Computed properties of RbVOI4 (C2/m)

RbVOI4 was modelled from RbVOBr4 (C2) by replacing Br by I.

How was it computed?
VASP relaxed the cell in r2SCAN+D3(BJ), with PBE PAW potentials (O, V_sv, Rb_sv, I), a 520 eV cutoff, Gaussian smearing of 0.1 eV. A copy was also relaxed with rev-vdW-DF2 (VASP).

Computing times, on virtual CPUs of a shared Intel Xeon server
Method | k-points | One run
r2SCAN+D3(BJ) (VASP) | 9×9×5 | 18 min on 16 CPUs
rev-vdW-DF2 (VASP) | 9×9×5 | 5.5 min on 16 CPUs
TASK (VASP) | 9×9×5 | 17 min on 12 CPUs
HSE06+D3(BJ) (VASP) | 5×5×3 | 2 h on 16 CPUs
One run is the wall time to compute the 7-atom cell from scratch, at fixed geometry with those k-points, plus any analysis of its bands, orbitals and charges, which differs between methods.

The cell's proportions changed by 40% as it relaxed. r2SCAN+D3(BJ) tends to overstate a metal's moments. The formation energy's elemental references include the I2 molecule. The density of states is a broadened average over interpolated bands, and can be 20% or more from the value at the Fermi level itself. The spins were started parallel, and another order may lie lower.

Where are the atoms?
{"space_group": "C2/m (No. 12)", "abc_angstrom": [15.118, 3.596, 8.804], "angles": [90, 107.2, 90], "sites": [["O", "2c", 0, 0, 0.5], ["V", "2d", 0, 0.5, 0.5], ["I", "4i", 0.6365, 0, 0.346], ["I", "4i", 0.3574, 0, 0.2087], ["Rb", "2a", 0, 0, 0]]}

What does the calculation predict?
Formation energy (eV/atom): r2SCAN+D3(BJ) gives −1.371
Spin moment per atom (μB): r2SCAN+D3(BJ) gives 0.16, rev-vdW-DF2 gives 0.07
Volume per atom (Å³): r2SCAN+D3(BJ) gives 32.66
Density of states at E_F (states/eV per atom): r2SCAN+D3(BJ) gives 0.31, rev-vdW-DF2 gives 0.56

It has no band gap in r2SCAN+D3(BJ), and the states at the Fermi level are mainly I p.